Relaxed structures: In2Al2N3P

In In2Al2N3P, every In atom was replaced by Ga or Sb. Each began in the structure of In2Al2N3P, and the atoms and the lattice relaxed within its symmetry.

In2Al2N3P (P3m1), relaxed in LDA (VASP):
{"group": "P3m1", "cell": {"a": 3.365, "c": 11.728}, "sites": [["Al", "1a", 0, 0, 0.2788], ["Al", "1c", "2/3", "1/3", 0.481], ["In", "1a", 0, 0, 0.7077], ["In", "1c", "2/3", "1/3", 0.0509], ["N", "1a", 0, 0, 0.4384], ["N", "1c", "2/3", "1/3", 0.2368], ["N", "1c", "2/3", "1/3", 0.6406], ["P", "1a", 0, 0, 0.9258]]}

In2Al2N3P (P3m1), relaxed in rMS-RPBEl (VASP):
{"group": "P3m1", "cell": {"a": 3.435, "c": 11.818}, "sites": [["Al", "1a", 0, 0, 0.2787], ["Al", "1c", "2/3", "1/3", 0.4806], ["In", "1a", 0, 0, 0.7073], ["In", "1c", "2/3", "1/3", 0.0496], ["N", "1a", 0, 0, 0.4384], ["N", "1c", "2/3", "1/3", 0.2373], ["N", "1c", "2/3", "1/3", 0.6406], ["P", "1a", 0, 0, 0.9274]]}

In2Al2N3P (P3m1), relaxed in HSE06 (our DFT code):
{"group": "P3m1", "cell": {"a": 3.432, "c": 11.579}, "sites": [["Al", "1a", 0, 0, 0.2778], ["Al", "1c", "2/3", "1/3", 0.4815], ["In", "1a", 0, 0, 0.708], ["In", "1c", "2/3", "1/3", 0.0469], ["N", "1a", 0, 0, 0.4391], ["N", "1c", "2/3", "1/3", 0.2352], ["N", "1c", "2/3", "1/3", 0.6433], ["P", "1a", 0, 0, 0.9282]]}

Ga2Al2N3P (P3m1), relaxed in r2SCAN (our DFT code):
{"group": "P3m1", "cell": {"a": 3.297, "c": 10.848}, "sites": [["Al", "1a", 0, 0, 0.2646], ["Al", "1c", "2/3", "1/3", 0.4878], ["Ga", "1a", 0, 0, 0.7178], ["Ga", "1c", "2/3", "1/3", 0.0361], ["N", "1a", 0, 0, 0.4389], ["N", "1c", "2/3", "1/3", 0.2173], ["N", "1c", "2/3", "1/3", 0.6626], ["P", "1a", 0, 0, 0.935]]}

Ga2Al2N3P (P3m1), relaxed in PBEsol (our DFT code):
{"group": "P3m1", "cell": {"a": 3.291, "c": 10.881}, "sites": [["Al", "1a", 0, 0, 0.2647], ["Al", "1c", "2/3", "1/3", 0.4876], ["Ga", "1a", 0, 0, 0.717], ["Ga", "1c", "2/3", "1/3", 0.0373], ["N", "1a", 0, 0, 0.439], ["N", "1c", "2/3", "1/3", 0.2177], ["N", "1c", "2/3", "1/3", 0.6626], ["P", "1a", 0, 0, 0.9341]]}

Ga2Al2N3P (P3m1), relaxed in LDA (VASP):
{"group": "P3m1", "cell": {"a": 3.268, "c": 10.798}, "sites": [["Al", "1a", 0, 0, 0.2644], ["Al", "1c", "2/3", "1/3", 0.4878], ["Ga", "1a", 0, 0, 0.7174], ["Ga", "1c", "2/3", "1/3", 0.0369], ["N", "1a", 0, 0, 0.4391], ["N", "1c", "2/3", "1/3", 0.2173], ["N", "1c", "2/3", "1/3", 0.6631], ["P", "1a", 0, 0, 0.9341]]}

Ga2Al2N3P (P3m1), relaxed in r2SCAN+SOC (our DFT code):
{"group": "P3m1", "cell": {"a": 3.297, "c": 10.848}, "sites": [["Al", "1a", 0, 0, 0.2645], ["Al", "1c", "2/3", "1/3", 0.4878], ["Ga", "1a", 0, 0, 0.7178], ["Ga", "1c", "2/3", "1/3", 0.036], ["N", "1a", 0, 0, 0.4389], ["N", "1c", "2/3", "1/3", 0.2173], ["N", "1c", "2/3", "1/3", 0.6626], ["P", "1a", 0, 0, 0.935]]}

Ga2Al2N3P (P3m1), relaxed in rMS-RPBEl (VASP):
{"group": "P3m1", "cell": {"a": 3.317, "c": 10.922}, "sites": [["Al", "1a", 0, 0, 0.2638], ["Al", "1c", "2/3", "1/3", 0.4874], ["Ga", "1a", 0, 0, 0.7184], ["Ga", "1c", "2/3", "1/3", 0.0363], ["N", "1a", 0, 0, 0.4384], ["N", "1c", "2/3", "1/3", 0.2171], ["N", "1c", "2/3", "1/3", 0.6628], ["P", "1a", 0, 0, 0.9358]]}

Ga2Al2N3P (P3m1), relaxed in HSE06 (our DFT code):
{"group": "P3m1", "cell": {"a": 3.298, "c": 10.831}, "sites": [["Al", "1a", 0, 0, 0.2648], ["Al", "1c", "2/3", "1/3", 0.4875], ["Ga", "1a", 0, 0, 0.7172], ["Ga", "1c", "2/3", "1/3", 0.0363], ["N", "1a", 0, 0, 0.4391], ["N", "1c", "2/3", "1/3", 0.2179], ["N", "1c", "2/3", "1/3", 0.6624], ["P", "1a", 0, 0, 0.9349]]}

Sb2Al2N3P (P3m1), unstable to distortion according to a learned potential, relaxed in PBEsol (our DFT code):
{"group": "P3m1", "cell": {"a": 3.111, "c": 14.397}, "sites": [["Al", "1a", 0, 0, 0.2969], ["Al", "1c", "2/3", "1/3", 0.4694], ["N", "1a", 0, 0, 0.4295], ["N", "1c", "2/3", "1/3", 0.2572], ["N", "1c", "2/3", "1/3", 0.6017], ["P", "1a", 0, 0, 0.9194], ["Sb", "1a", 0, 0, 0.6876], ["Sb", "1c", "2/3", "1/3", 0.0982]]}

Sb2Al2N3P (P3m1), unstable to distortion according to a learned potential, relaxed in LDA (VASP):
{"group": "P3m1", "cell": {"a": 3.093, "c": 14.309}, "sites": [["Al", "1a", 0, 0, 0.2971], ["Al", "1c", "2/3", "1/3", 0.4698], ["N", "1a", 0, 0, 0.4295], ["N", "1c", "2/3", "1/3", 0.257], ["N", "1c", "2/3", "1/3", 0.6017], ["P", "1a", 0, 0, 0.9181], ["Sb", "1a", 0, 0, 0.6882], ["Sb", "1c", "2/3", "1/3", 0.0984]]}

Sb2Al2N3P (P3m1), unstable to distortion according to a learned potential, relaxed in r2SCAN+SOC (our DFT code):
{"group": "P3m1", "cell": {"a": 3.118, "c": 14.703}, "sites": [["Al", "1a", 0, 0, 0.2985], ["Al", "1c", "2/3", "1/3", 0.4668], ["N", "1a", 0, 0, 0.4284], ["N", "1c", "2/3", "1/3", 0.2604], ["N", "1c", "2/3", "1/3", 0.5963], ["P", "1a", 0, 0, 0.926], ["Sb", "1a", 0, 0, 0.6797], ["Sb", "1c", "2/3", "1/3", 0.1038]]}

Sb2Al2N3P (P3m1), unstable to distortion according to a learned potential, relaxed in rMS-RPBEl (VASP):
{"group": "P3m1", "cell": {"a": 3.13, "c": 14.722}, "sites": [["Al", "1a", 0, 0, 0.2975], ["Al", "1c", "2/3", "1/3", 0.4667], ["N", "1a", 0, 0, 0.4284], ["N", "1c", "2/3", "1/3", 0.2595], ["N", "1c", "2/3", "1/3", 0.5973], ["P", "1a", 0, 0, 0.9274], ["Sb", "1a", 0, 0, 0.6818], ["Sb", "1c", "2/3", "1/3", 0.1014]]}

Sb2Al2N3P (P3m1), unstable to distortion according to a learned potential, relaxed in HSE06 (our DFT code):
{"group": "P3m1", "cell": {"a": 3.113, "c": 14.558}, "sites": [["Al", "1a", 0, 0, 0.2976], ["Al", "1c", "2/3", "1/3", 0.467], ["N", "1a", 0, 0, 0.429], ["N", "1c", "2/3", "1/3", 0.2594], ["N", "1c", "2/3", "1/3", 0.5983], ["P", "1a", 0, 0, 0.9262], ["Sb", "1a", 0, 0, 0.6812], ["Sb", "1c", "2/3", "1/3", 0.1012]]}

Ga2Al2N3P (P3m1), held on the lattice of In2Al2N3P, relaxed in r2SCAN (our DFT code):
{"group": "P3m1", "cell": {"a": 3.425, "c": 11.677}, "sites": [["Al", "1a", 0, 0, 0.2667], ["Al", "1c", "2/3", "1/3", 0.4875], ["Ga", "1a", 0, 0, 0.714], ["Ga", "1c", "2/3", "1/3", 0.039], ["N", "1a", 0, 0, 0.4363], ["N", "1c", "2/3", "1/3", 0.217], ["N", "1c", "2/3", "1/3", 0.6583], ["P", "1a", 0, 0, 0.9412]]}

Ga2Al2N3P (P3m1), held on the lattice of In2Al2N3P, relaxed in PBEsol (our DFT code):
{"group": "P3m1", "cell": {"a": 3.392, "c": 11.793}, "sites": [["Al", "1a", 0, 0, 0.2674], ["Al", "1c", "2/3", "1/3", 0.4864], ["Ga", "1a", 0, 0, 0.711], ["Ga", "1c", "2/3", "1/3", 0.0426], ["N", "1a", 0, 0, 0.436], ["N", "1c", "2/3", "1/3", 0.2183], ["N", "1c", "2/3", "1/3", 0.6568], ["P", "1a", 0, 0, 0.9414]]}

Ga2Al2N3P (P3m1), held on the lattice of In2Al2N3P, relaxed in LDA (VASP):
{"group": "P3m1", "cell": {"a": 3.365, "c": 11.728}, "sites": [["Al", "1a", 0, 0, 0.2672], ["Al", "1c", "2/3", "1/3", 0.4866], ["Ga", "1a", 0, 0, 0.7112], ["Ga", "1c", "2/3", "1/3", 0.0427], ["N", "1a", 0, 0, 0.4359], ["N", "1c", "2/3", "1/3", 0.2179], ["N", "1c", "2/3", "1/3", 0.657], ["P", "1a", 0, 0, 0.9414]]}

Ga2Al2N3P (P3m1), held on the lattice of In2Al2N3P, relaxed in r2SCAN+SOC (our DFT code):
{"group": "P3m1", "cell": {"a": 3.424, "c": 11.676}, "sites": [["Al", "1a", 0, 0, 0.2667], ["Al", "1c", "2/3", "1/3", 0.4875], ["Ga", "1a", 0, 0, 0.7139], ["Ga", "1c", "2/3", "1/3", 0.0391], ["N", "1a", 0, 0, 0.4363], ["N", "1c", "2/3", "1/3", 0.217], ["N", "1c", "2/3", "1/3", 0.6582], ["P", "1a", 0, 0, 0.9412]]}

Ga2Al2N3P (P3m1), held on the lattice of In2Al2N3P, relaxed in HSE06 (our DFT code):
{"group": "P3m1", "cell": {"a": 3.432, "c": 11.585}, "sites": [["Al", "1a", 0, 0, 0.2665], ["Al", "1c", "2/3", "1/3", 0.4878], ["Ga", "1a", 0, 0, 0.7151], ["Ga", "1c", "2/3", "1/3", 0.0378], ["N", "1a", 0, 0, 0.4369], ["N", "1c", "2/3", "1/3", 0.2167], ["N", "1c", "2/3", "1/3", 0.6592], ["P", "1a", 0, 0, 0.94]]}
